Relaxed structures: V3Au2

In V3Au2, every Au atom was replaced by Pd or Ag. Each began in the structure of V3Au2, and the atoms and the lattice relaxed within its symmetry.

V3Au2 (I4/mmm), relaxed in r2SCAN (our DFT code):
{"group": "I4/mmm", "cell": {"a": 3.071, "c": 15.743}, "sites": [["Au", "4e", 0, 0, 0.1882], ["V", "2a", 0, 0, 0], ["V", "4e", 0, 0, 0.4144]]}

V3Au2 (I4/mmm), relaxed in PBEsol (our DFT code):
{"group": "I4/mmm", "cell": {"a": 3.047, "c": 15.639}, "sites": [["Au", "4e", 0, 0, 0.1886], ["V", "2a", 0, 0, 0], ["V", "4e", 0, 0, 0.4144]]}

V3Au2 (I4/mmm), relaxed in vdW-DF3-opt1 (Quantum ESPRESSO):
{"group": "I4/mmm", "cell": {"a": 3.048, "c": 15.77}, "sites": [["Au", "4e", 0, 0, 0.188], ["V", "2a", 0, 0, 0], ["V", "4e", 0, 0, 0.4154]]}

V3Pd2 (I4/mmm), relaxed in vdW-DF3-opt1 (Quantum ESPRESSO):
{"group": "I4/mmm", "cell": {"a": 2.963, "c": 15.62}, "sites": [["Pd", "4e", 0, 0, 0.1882], ["V", "2a", 0, 0, 0], ["V", "4e", 0, 0, 0.4095]]}

V3Pd2 (I4/mmm), relaxed in r2SCAN+SOC (our DFT code):
{"group": "I4/mmm", "cell": {"a": 2.98, "c": 15.644}, "sites": [["Pd", "4e", 0, 0, 0.1882], ["V", "2a", 0, 0, 0], ["V", "4e", 0, 0, 0.4083]]}

V3Ag2 (I4/mmm), relaxed in vdW-DF3-opt1 (Quantum ESPRESSO):
{"group": "I4/mmm", "cell": {"a": 3.0, "c": 16.265}, "sites": [["Ag", "4e", 0, 0, 0.1913], ["V", "2a", 0, 0, 0], ["V", "4e", 0, 0, 0.4187]]}

V3Ag2 (I4/mmm), relaxed in r2SCAN+SOC (our DFT code):
{"group": "I4/mmm", "cell": {"a": 3.023, "c": 16.275}, "sites": [["Ag", "4e", 0, 0, 0.1916], ["V", "2a", 0, 0, 0], ["V", "4e", 0, 0, 0.4184]]}

V3Pd2 (I4/mmm), held on the lattice of V3Au2, relaxed in r2SCAN (our DFT code):
{"group": "I4/mmm", "cell": {"a": 3.071, "c": 15.743}, "sites": [["Pd", "4e", 0, 0, 0.1869], ["V", "2a", 0, 0, 0], ["V", "4e", 0, 0, 0.4079]]}

V3Pd2 (I4/mmm), held on the lattice of V3Au2, relaxed in PBEsol (our DFT code):
{"group": "I4/mmm", "cell": {"a": 3.047, "c": 15.639}, "sites": [["Pd", "4e", 0, 0, 0.1876], ["V", "2a", 0, 0, 0], ["V", "4e", 0, 0, 0.4081]]}

V3Pd2 (I4/mmm), held on the lattice of V3Au2, relaxed in vdW-DF3-opt1 (Quantum ESPRESSO):
{"group": "I4/mmm", "cell": {"a": 3.048, "c": 15.772}, "sites": [["Pd", "4e", 0, 0, 0.187], ["V", "2a", 0, 0, 0], ["V", "4e", 0, 0, 0.4092]]}

V3Pd2 (I4/mmm), held on the lattice of V3Au2, relaxed in r2SCAN+SOC (our DFT code):
{"group": "I4/mmm", "cell": {"a": 3.077, "c": 15.612}, "sites": [["Pd", "4e", 0, 0, 0.1874], ["V", "2a", 0, 0, 0], ["V", "4e", 0, 0, 0.4074]]}

V3Pd2 (I4/mmm), held on the lattice of V3Au2, relaxed in HSE06 (our DFT code):
{"group": "I4/mmm", "cell": {"a": 3.056, "c": 15.72}, "sites": [["Pd", "4e", 0, 0, 0.186], ["V", "2a", 0, 0, 0], ["V", "4e", 0, 0, 0.4085]]}
